Crystal record: Y2BiS2 (I4/mmm)

Y2BiS2 was built from Y2BiO2 (I4/mmm) by replacing O by S.

r2SCAN: meta-GGA DFT (our DFT code), gave the structure
HSE06: hybrid DFT (our DFT code), relaxed for itself
PBEsol: plane-wave DFT (our DFT code), relaxed for itself
MACE-MPA-0: machine-learned potential, relaxed for itself

Computing times, on virtual CPUs of a shared Intel Xeon server
Method | k-points | One run
r2SCAN (our DFT code) | 10×10×10 | 83 s on 1 CPU
PBEsol (our DFT code) | 10×10×10 | 50 s on 1 CPU
revTPSS (VASP) | 10×10×10 | not given
rMS-RPBEl (VASP) | 10×10×10 | not given
HSE06 (our DFT code) | 8×8×8 | 50 s on 8 CPUs
MACE-MPA-0 | n/a | under 1 s on 1 CPU
One run is the wall time to compute the 5-atom cell from scratch, at fixed geometry with those k-points, plus any analysis of its bands, orbitals and charges, which differs between methods.

A machine-learned potential finds that this structure, once disturbed, distorts and gains at least 189 meV per atom. The formation energy's elemental references include the S8 molecule. HSE06 tends to make a metal's bands too wide and its moments too large, so a GGA is often nearer to measurement. The density of states is a broadened average over interpolated bands, and can be 20% or more from the value at the Fermi level itself.

Method | Formation energy (eV/atom) | Volume per atom (Å³) | Density of states at E_F (states/eV per atom) | Highest phonon at Γ (cm⁻¹)
r2SCAN | −1.537 | 28.27 | 0.43 | n/a
HSE06 | −1.479 | 28.40 | 0.26 | 347
PBEsol | −1.360 | 26.69 | 0.45 | 341
MACE-MPA-0 | −1.306 | 27.86 | n/a | 305

It has no band gap in r2SCAN. It has none in HSE06 either.

At 0 K, r2SCAN finds almost no stiffness against one strain.

The crystal is tetragonal (I4/mmm). Its primitive cell in JSON:
{"lattice_angstrom": [[0.0, -4.4788, 0.0], [-4.4788, 0.0, 0.0], [2.2394, -2.2394, -7.0475]], "species": ["S", "S", "Y", "Y", "Bi"], "fractional": [[0.75, 0.75, 0.5], [0.25, 0.25, 0.5], [0.3509, 0.6491, 0.2981], [0.6491, 0.3509, 0.7019], [0.0, 0.0, 0.0]]}